Relaxed structures: Al8PAs5Sb2

Biaxial strain was applied to Al8PAs5Sb2 in the (11-20) plane. Positive strain is tensile. Indices refer to the conventional cell of the ordered crystal (R3m). The atoms and the rest of the lattice relaxed, so that the only stress is the imposed one.

Al8PAs5Sb2 (R3m), relaxed in HSE06 (VASP):
{"group": "R3m", "cell": {"a": 4.08, "c": 80.145}, "sites": [["Al", "3a", 0, 0, 0.1292], ["Al", "3a", 0, 0, 0.2487], ["Al", "3a", 0, 0, 0.3759], ["Al", "3a", 0, 0, 0.5031], ["Al", "3a", 0, 0, 0.6225], ["Al", "3a", 0, 0, 0.7497], ["Al", "3a", 0, 0, 0.8748], ["Al", "3a", 0, 0, 0.9964], ["As", "3a", 0, 0, 0.1599], ["As", "3a", 0, 0, 0.2794], ["As", "3a", 0, 0, 0.4066], ["As", "3a", 0, 0, 0.6533], ["As", "3a", 0, 0, 0.9055], ["P", "3a", 0, 0, 0.5327], ["Sb", "3a", 0, 0, 0.0295], ["Sb", "3a", 0, 0, 0.7829]]}

Al8PAs5Sb2 (R3m), relaxed in PBEsol (VASP):
{"group": "R3m", "cell": {"a": 4.082, "c": 80.189}, "sites": [["Al", "3a", 0, 0, 0.1293], ["Al", "3a", 0, 0, 0.2486], ["Al", "3a", 0, 0, 0.376], ["Al", "3a", 0, 0, 0.5031], ["Al", "3a", 0, 0, 0.6225], ["Al", "3a", 0, 0, 0.7497], ["Al", "3a", 0, 0, 0.8747], ["Al", "3a", 0, 0, 0.9964], ["As", "3a", 0, 0, 0.16], ["As", "3a", 0, 0, 0.2793], ["As", "3a", 0, 0, 0.4066], ["As", "3a", 0, 0, 0.6532], ["As", "3a", 0, 0, 0.9054], ["P", "3a", 0, 0, 0.5328], ["Sb", "3a", 0, 0, 0.0295], ["Sb", "3a", 0, 0, 0.7828]]}

Al8PAs5Sb2 (R3m), -1% biaxial strain in the (11-20) plane, relaxed in HSE06 (VASP):
{"group": "Cm", "cell": {"a": 6.997, "b": 4.106, "c": 26.55, "beta": 95.04}, "sites": [["Al", "2a", 0.0028, 0.5, 0.5091], ["Al", "2a", 0.1236, 0.5, 0.8674], ["Al", "2a", 0.13, 0, 0.3877], ["Al", "2a", 0.2494, 0, 0.7458], ["Al", "2a", 0.2504, 0.5, 0.249], ["Al", "2a", 0.3749, 0.5, 0.6242], ["Al", "2a", 0.3773, 0, 0.1277], ["Al", "2a", 0.4978, 0.5, 0.989], ["As", "2a", 0.1533, 0.5, 0.9599], ["As", "2a", 0.1583, 0, 0.4799], ["As", "2a", 0.279, 0, 0.8382], ["As", "2a", 0.4049, 0.5, 0.7166], ["As", "2a", 0.4058, 0, 0.22], ["P", "2a", 0.0319, 0.5, 0.5983], ["Sb", "2a", 0.029, 0, 0.0887], ["Sb", "2a", 0.2816, 0.5, 0.3486]]}

Al8PAs5Sb2 (R3m), -1% biaxial strain in the (11-20) plane, relaxed in PBEsol (VASP):
{"group": "Cm", "cell": {"a": 6.999, "b": 4.109, "c": 26.565, "beta": 95.04}, "sites": [["Al", "2a", 0.0029, 0.5, 0.5093], ["Al", "2a", 0.1236, 0.5, 0.8672], ["Al", "2a", 0.1302, 0, 0.388], ["Al", "2a", 0.2495, 0, 0.7456], ["Al", "2a", 0.2504, 0.5, 0.249], ["Al", "2a", 0.375, 0.5, 0.624], ["Al", "2a", 0.3774, 0, 0.1278], ["Al", "2a", 0.498, 0.5, 0.9888], ["As", "2a", 0.1533, 0.5, 0.9598], ["As", "2a", 0.1582, 0, 0.4802], ["As", "2a", 0.2789, 0, 0.8381], ["As", "2a", 0.4048, 0.5, 0.7165], ["As", "2a", 0.4058, 0, 0.2201], ["P", "2a", 0.0319, 0.5, 0.5986], ["Sb", "2a", 0.0287, 0, 0.0884], ["Sb", "2a", 0.2815, 0.5, 0.3486]]}

Al8PAs5Sb2 (R3m), -1% biaxial strain in the (11-20) plane, relaxed in r2SCAN (VASP):
{"group": "Cm", "cell": {"a": 7.001, "b": 4.108, "c": 26.576, "beta": 95.04}, "sites": [["Al", "2a", 0.0028, 0.5, 0.5092], ["Al", "2a", 0.1236, 0.5, 0.8673], ["Al", "2a", 0.13, 0, 0.3879], ["Al", "2a", 0.2494, 0, 0.7457], ["Al", "2a", 0.2503, 0.5, 0.249], ["Al", "2a", 0.3749, 0.5, 0.6242], ["Al", "2a", 0.3773, 0, 0.1278], ["Al", "2a", 0.4979, 0.5, 0.9888], ["As", "2a", 0.1533, 0.5, 0.9597], ["As", "2a", 0.1583, 0, 0.4801], ["As", "2a", 0.2791, 0, 0.8381], ["As", "2a", 0.4049, 0.5, 0.7166], ["As", "2a", 0.4058, 0, 0.22], ["P", "2a", 0.0319, 0.5, 0.5984], ["Sb", "2a", 0.0289, 0, 0.0885], ["Sb", "2a", 0.2815, 0.5, 0.3487]]}

Al8PAs5Sb2 (R3m), -0.5% biaxial strain in the (11-20) plane, relaxed in HSE06 (VASP):
{"group": "Cm", "cell": {"a": 7.032, "b": 4.093, "c": 26.684, "beta": 95.04}, "sites": [["Al", "2a", 0.003, 0.5, 0.5091], ["Al", "2a", 0.123, 0.5, 0.8675], ["Al", "2a", 0.1297, 0, 0.3877], ["Al", "2a", 0.249, 0, 0.7459], ["Al", "2a", 0.25, 0.5, 0.2491], ["Al", "2a", 0.3748, 0.5, 0.6242], ["Al", "2a", 0.3766, 0, 0.1278], ["Al", "2a", 0.4971, 0.5, 0.9891], ["As", "2a", 0.1532, 0.5, 0.9598], ["As", "2a", 0.1591, 0, 0.4798], ["As", "2a", 0.2792, 0, 0.8381], ["As", "2a", 0.4052, 0.5, 0.7165], ["As", "2a", 0.4062, 0, 0.2199], ["P", "2a", 0.0323, 0.5, 0.5982], ["Sb", "2a", 0.0293, 0, 0.0886], ["Sb", "2a", 0.2823, 0.5, 0.3486]]}

Al8PAs5Sb2 (R3m), -0.5% biaxial strain in the (11-20) plane, relaxed in PBEsol (VASP):
{"group": "Cm", "cell": {"a": 7.035, "b": 4.095, "c": 26.699, "beta": 95.04}, "sites": [["Al", "2a", 0.0031, 0.5, 0.5094], ["Al", "2a", 0.123, 0.5, 0.8673], ["Al", "2a", 0.1298, 0, 0.388], ["Al", "2a", 0.249, 0, 0.7457], ["Al", "2a", 0.2501, 0.5, 0.2491], ["Al", "2a", 0.3749, 0.5, 0.6241], ["Al", "2a", 0.3766, 0, 0.1278], ["Al", "2a", 0.4971, 0.5, 0.989], ["As", "2a", 0.1532, 0.5, 0.9597], ["As", "2a", 0.1592, 0, 0.4801], ["As", "2a", 0.2791, 0, 0.838], ["As", "2a", 0.4051, 0.5, 0.7164], ["As", "2a", 0.4062, 0, 0.22], ["P", "2a", 0.0324, 0.5, 0.5984], ["Sb", "2a", 0.0291, 0, 0.0884], ["Sb", "2a", 0.2822, 0.5, 0.3485]]}

Al8PAs5Sb2 (R3m), -0.5% biaxial strain in the (11-20) plane, relaxed in r2SCAN (VASP):
{"group": "Cm", "cell": {"a": 7.036, "b": 4.095, "c": 26.711, "beta": 95.04}, "sites": [["Al", "2a", 0.003, 0.5, 0.5093], ["Al", "2a", 0.123, 0.5, 0.8674], ["Al", "2a", 0.1297, 0, 0.388], ["Al", "2a", 0.249, 0, 0.7458], ["Al", "2a", 0.25, 0.5, 0.2491], ["Al", "2a", 0.3749, 0.5, 0.6243], ["Al", "2a", 0.3766, 0, 0.1279], ["Al", "2a", 0.4971, 0.5, 0.9889], ["As", "2a", 0.1532, 0.5, 0.9596], ["As", "2a", 0.1592, 0, 0.4799], ["As", "2a", 0.2792, 0, 0.838], ["As", "2a", 0.4052, 0.5, 0.7165], ["As", "2a", 0.4062, 0, 0.2199], ["P", "2a", 0.0323, 0.5, 0.5983], ["Sb", "2a", 0.0292, 0, 0.0885], ["Sb", "2a", 0.2822, 0.5, 0.3486]]}

Al8PAs5Sb2 (R3m), +0.5% biaxial strain in the (11-20) plane, relaxed in HSE06 (VASP):
{"group": "Cm", "cell": {"a": 7.103, "b": 4.069, "c": 26.952, "beta": 95.04}, "sites": [["Al", "2a", 0.0042, 0, 0.0106], ["Al", "2a", 0.1247, 0.5, 0.8721], ["Al", "2a", 0.1253, 0, 0.3756], ["Al", "2a", 0.2505, 0, 0.7508], ["Al", "2a", 0.2517, 0.5, 0.254], ["Al", "2a", 0.3711, 0.5, 0.6122], ["Al", "2a", 0.3779, 0, 0.1323], ["Al", "2a", 0.4969, 0, 0.4908], ["As", "2a", 0.0931, 0.5, 0.7803], ["As", "2a", 0.0943, 0, 0.2837], ["As", "2a", 0.2205, 0.5, 0.162], ["As", "2a", 0.3395, 0.5, 0.5205], ["As", "2a", 0.3467, 0, 0.0403], ["P", "2a", 0.467, 0, 0.402], ["Sb", "2a", 0.2166, 0, 0.6514], ["Sb", "2a", 0.4702, 0.5, 0.9114]]}

Al8PAs5Sb2 (R3m), +0.5% biaxial strain in the (11-20) plane, relaxed in PBEsol (VASP):
{"group": "Cm", "cell": {"a": 7.105, "b": 4.069, "c": 26.968, "beta": 95.04}, "sites": [["Al", "2a", 0.0043, 0, 0.0108], ["Al", "2a", 0.1247, 0.5, 0.8721], ["Al", "2a", 0.1254, 0, 0.3758], ["Al", "2a", 0.2506, 0, 0.7507], ["Al", "2a", 0.2518, 0.5, 0.2541], ["Al", "2a", 0.371, 0.5, 0.6119], ["Al", "2a", 0.378, 0, 0.1325], ["Al", "2a", 0.4968, 0, 0.4905], ["As", "2a", 0.093, 0.5, 0.7802], ["As", "2a", 0.0943, 0, 0.2838], ["As", "2a", 0.2205, 0.5, 0.1621], ["As", "2a", 0.3392, 0.5, 0.5202], ["As", "2a", 0.3468, 0, 0.0404], ["P", "2a", 0.4669, 0, 0.4018], ["Sb", "2a", 0.2166, 0, 0.6515], ["Sb", "2a", 0.4702, 0.5, 0.9116]]}

Al8PAs5Sb2 (R3m), +0.5% biaxial strain in the (11-20) plane, relaxed in r2SCAN (VASP):
{"group": "Cm", "cell": {"a": 7.107, "b": 4.071, "c": 26.979, "beta": 95.04}, "sites": [["Al", "2a", 0.0042, 0, 0.0108], ["Al", "2a", 0.1246, 0.5, 0.872], ["Al", "2a", 0.1253, 0, 0.3756], ["Al", "2a", 0.2506, 0, 0.7508], ["Al", "2a", 0.2517, 0.5, 0.254], ["Al", "2a", 0.371, 0.5, 0.612], ["Al", "2a", 0.3779, 0, 0.1325], ["Al", "2a", 0.4968, 0, 0.4906], ["As", "2a", 0.0931, 0.5, 0.7803], ["As", "2a", 0.0943, 0, 0.2837], ["As", "2a", 0.2205, 0.5, 0.1621], ["As", "2a", 0.3394, 0.5, 0.5203], ["As", "2a", 0.3468, 0, 0.0405], ["P", "2a", 0.467, 0, 0.402], ["Sb", "2a", 0.2166, 0, 0.6514], ["Sb", "2a", 0.4702, 0.5, 0.9115]]}

Al8PAs5Sb2 (R3m), +1% biaxial strain in the (11-20) plane, relaxed in HSE06 (VASP):
{"group": "Cm", "cell": {"a": 7.138, "b": 4.058, "c": 27.087, "beta": 95.04}, "sites": [["Al", "2a", 0.0047, 0, 0.0105], ["Al", "2a", 0.1253, 0.5, 0.8721], ["Al", "2a", 0.1253, 0, 0.3756], ["Al", "2a", 0.2508, 0, 0.7507], ["Al", "2a", 0.252, 0.5, 0.2539], ["Al", "2a", 0.3714, 0.5, 0.6122], ["Al", "2a", 0.3783, 0, 0.1322], ["Al", "2a", 0.4969, 0, 0.4907], ["As", "2a", 0.0928, 0.5, 0.7804], ["As", "2a", 0.094, 0, 0.2837], ["As", "2a", 0.2203, 0.5, 0.1621], ["As", "2a", 0.3389, 0.5, 0.5206], ["As", "2a", 0.3467, 0, 0.0404], ["P", "2a", 0.4667, 0, 0.4022], ["Sb", "2a", 0.2161, 0, 0.6515], ["Sb", "2a", 0.4699, 0.5, 0.9113]]}

Al8PAs5Sb2 (R3m), +1% biaxial strain in the (11-20) plane, relaxed in PBEsol (VASP):
{"group": "Cm", "cell": {"a": 7.141, "b": 4.057, "c": 27.102, "beta": 95.04}, "sites": [["Al", "2a", 0.0049, 0, 0.0107], ["Al", "2a", 0.1254, 0.5, 0.872], ["Al", "2a", 0.1254, 0, 0.3757], ["Al", "2a", 0.2509, 0, 0.7506], ["Al", "2a", 0.2521, 0.5, 0.254], ["Al", "2a", 0.3714, 0.5, 0.6119], ["Al", "2a", 0.3784, 0, 0.1324], ["Al", "2a", 0.4967, 0, 0.4905], ["As", "2a", 0.0927, 0.5, 0.7803], ["As", "2a", 0.094, 0, 0.2839], ["As", "2a", 0.2203, 0.5, 0.1622], ["As", "2a", 0.3386, 0.5, 0.5203], ["As", "2a", 0.3468, 0, 0.0405], ["P", "2a", 0.4665, 0, 0.402], ["Sb", "2a", 0.216, 0, 0.6515], ["Sb", "2a", 0.47, 0.5, 0.9116]]}

Al8PAs5Sb2 (R3m), +1% biaxial strain in the (11-20) plane, relaxed in r2SCAN (VASP):
{"group": "Cm", "cell": {"a": 7.142, "b": 4.06, "c": 27.113, "beta": 95.04}, "sites": [["Al", "2a", 0.0047, 0, 0.0107], ["Al", "2a", 0.1253, 0.5, 0.872], ["Al", "2a", 0.1253, 0, 0.3755], ["Al", "2a", 0.2508, 0, 0.7507], ["Al", "2a", 0.2519, 0.5, 0.254], ["Al", "2a", 0.3714, 0.5, 0.6119], ["Al", "2a", 0.3783, 0, 0.1324], ["Al", "2a", 0.4968, 0, 0.4906], ["As", "2a", 0.0928, 0.5, 0.7803], ["As", "2a", 0.094, 0, 0.2838], ["As", "2a", 0.2203, 0.5, 0.1622], ["As", "2a", 0.3388, 0.5, 0.5204], ["As", "2a", 0.3468, 0, 0.0406], ["P", "2a", 0.4667, 0, 0.4021], ["Sb", "2a", 0.2161, 0, 0.6514], ["Sb", "2a", 0.4699, 0.5, 0.9115]]}

Al8PAs5Sb2 (R3m), +1% biaxial strain in the (11-20) plane, other dimensions held, relaxed in HSE06 (VASP):
{"group": "Cm", "cell": {"a": 7.138, "b": 4.08, "c": 27.087, "beta": 95.04}, "sites": [["Al", "2a", 0.0042, 0, 0.0106], ["Al", "2a", 0.1249, 0.5, 0.8722], ["Al", "2a", 0.1253, 0, 0.3756], ["Al", "2a", 0.2506, 0, 0.7507], ["Al", "2a", 0.2517, 0.5, 0.2539], ["Al", "2a", 0.3713, 0.5, 0.6123], ["Al", "2a", 0.3779, 0, 0.1322], ["Al", "2a", 0.4969, 0, 0.4908], ["As", "2a", 0.093, 0.5, 0.7804], ["As", "2a", 0.0942, 0, 0.2837], ["As", "2a", 0.2204, 0.5, 0.162], ["As", "2a", 0.3394, 0.5, 0.5206], ["As", "2a", 0.3467, 0, 0.0403], ["P", "2a", 0.4669, 0, 0.4021], ["Sb", "2a", 0.2165, 0, 0.6514], ["Sb", "2a", 0.4701, 0.5, 0.9113]]}

Al8PAs5Sb2 (R3m), +1% biaxial strain in the (11-20) plane, other dimensions held, relaxed in PBEsol (VASP):
{"group": "Cm", "cell": {"a": 7.141, "b": 4.082, "c": 27.102, "beta": 95.04}, "sites": [["Al", "2a", 0.0044, 0, 0.0107], ["Al", "2a", 0.1249, 0.5, 0.8721], ["Al", "2a", 0.1254, 0, 0.3757], ["Al", "2a", 0.2506, 0, 0.7507], ["Al", "2a", 0.2518, 0.5, 0.2541], ["Al", "2a", 0.3712, 0.5, 0.612], ["Al", "2a", 0.378, 0, 0.1324], ["Al", "2a", 0.4968, 0, 0.4905], ["As", "2a", 0.093, 0.5, 0.7803], ["As", "2a", 0.0942, 0, 0.2838], ["As", "2a", 0.2204, 0.5, 0.1621], ["As", "2a", 0.3392, 0.5, 0.5203], ["As", "2a", 0.3467, 0, 0.0404], ["P", "2a", 0.4668, 0, 0.4019], ["Sb", "2a", 0.2165, 0, 0.6515], ["Sb", "2a", 0.4701, 0.5, 0.9115]]}

Al8PAs5Sb2 (R3m), +1% biaxial strain in the (11-20) plane, other dimensions held, relaxed in r2SCAN (VASP):
{"group": "Cm", "cell": {"a": 7.142, "b": 4.083, "c": 27.113, "beta": 95.04}, "sites": [["Al", "2a", 0.0043, 0, 0.0108], ["Al", "2a", 0.1248, 0.5, 0.872], ["Al", "2a", 0.1253, 0, 0.3756], ["Al", "2a", 0.2506, 0, 0.7507], ["Al", "2a", 0.2517, 0.5, 0.254], ["Al", "2a", 0.3712, 0.5, 0.612], ["Al", "2a", 0.378, 0, 0.1324], ["Al", "2a", 0.4969, 0, 0.4906], ["As", "2a", 0.0931, 0.5, 0.7803], ["As", "2a", 0.0942, 0, 0.2837], ["As", "2a", 0.2204, 0.5, 0.1622], ["As", "2a", 0.3393, 0.5, 0.5204], ["As", "2a", 0.3467, 0, 0.0405], ["P", "2a", 0.4669, 0, 0.4021], ["Sb", "2a", 0.2165, 0, 0.6513], ["Sb", "2a", 0.4701, 0.5, 0.9114]]}
